Relaxed structures: SnSiO4

In SnSiO4, one Sn atom in 4 was replaced by Ga, In or Sb. All runs used one cell of 24 atoms, in which the atoms and the lattice relaxed.

Ga substituting for Sn in SnSiO4 (Cmmm), 1 in 4, relaxed in r2SCAN (VASP):
{"group": "Immm", "cell": {"a": 6.225, "b": 6.42, "c": 11.625}, "sites": [["Ga", "2a", 0, 0, 0], ["O", "4g", 0, 0.32, 0], ["O", "4h", 0, 0.3214, 0.5], ["O", "8l", 0, 0.3231, 0.2507], ["O", "8m", 0.2183, 0, 0.1191], ["O", "8m", 0.2194, 0, 0.3736], ["Si", "4j", 0, 0.5, 0.1229], ["Si", "4j", 0, 0.5, 0.3763], ["Sn", "2c", 0, 0, 0.5], ["Sn", "4i", 0, 0, 0.2445]]}

Ga substituting for Sn in SnSiO4 (Cmmm), 1 in 4, relaxed in PBEsol (VASP):
{"group": "Immm", "cell": {"a": 6.243, "b": 6.432, "c": 11.65}, "sites": [["Ga", "2c", 0, 0, 0.5], ["O", "4g", 0, 0.3218, 0], ["O", "4h", 0, 0.32, 0.5], ["O", "8l", 0, 0.3236, 0.2493], ["O", "8m", 0.2177, 0, 0.3812], ["O", "8m", 0.219, 0, 0.1265], ["Si", "4j", 0, 0.5, 0.1238], ["Si", "4j", 0, 0.5, 0.3773], ["Sn", "2a", 0, 0, 0], ["Sn", "4i", 0, 0, 0.2556]]}

In substituting for Sn in SnSiO4 (Cmmm), 1 in 4, relaxed in r2SCAN (VASP):
{"group": "Immm", "cell": {"a": 6.293, "b": 6.491, "c": 11.787}, "sites": [["In", "2a", 0, 0, 0], ["O", "4g", 0, 0.3274, 0], ["O", "4h", 0, 0.3229, 0.5], ["O", "8l", 0, 0.3222, 0.2459], ["O", "8m", 0.2181, 0, 0.3748], ["O", "8m", 0.2281, 0, 0.1289], ["Si", "4j", 0, 0.5, 0.1215], ["Si", "4j", 0, 0.5, 0.3727], ["Sn", "2c", 0, 0, 0.5], ["Sn", "4i", 0, 0, 0.248]]}

In substituting for Sn in SnSiO4 (Cmmm), 1 in 4, relaxed in PBEsol (VASP):
{"group": "Immm", "cell": {"a": 6.313, "b": 6.501, "c": 11.807}, "sites": [["In", "2a", 0, 0, 0], ["O", "4g", 0, 0.3273, 0], ["O", "4h", 0, 0.3234, 0.5], ["O", "8l", 0, 0.3227, 0.246], ["O", "8m", 0.2178, 0, 0.3748], ["O", "8m", 0.2274, 0, 0.1286], ["Si", "4j", 0, 0.5, 0.1215], ["Si", "4j", 0, 0.5, 0.3726], ["Sn", "2c", 0, 0, 0.5], ["Sn", "4i", 0, 0, 0.248]]}

Sb substituting for Sn in SnSiO4 (Cmmm), 1 in 4, relaxed in r2SCAN (VASP):
{"group": "Immm", "cell": {"a": 6.304, "b": 6.459, "c": 11.852}, "sites": [["O", "4g", 0, 0.323, 0], ["O", "4h", 0, 0.3255, 0.5], ["O", "8l", 0, 0.3223, 0.2513], ["O", "8m", 0.2194, 0, 0.1248], ["O", "8m", 0.2234, 0, 0.3728], ["Sb", "2c", 0, 0, 0.5], ["Si", "4j", 0, 0.5, 0.1252], ["Si", "4j", 0, 0.5, 0.3733], ["Sn", "2a", 0, 0, 0], ["Sn", "4i", 0, 0, 0.2493]]}
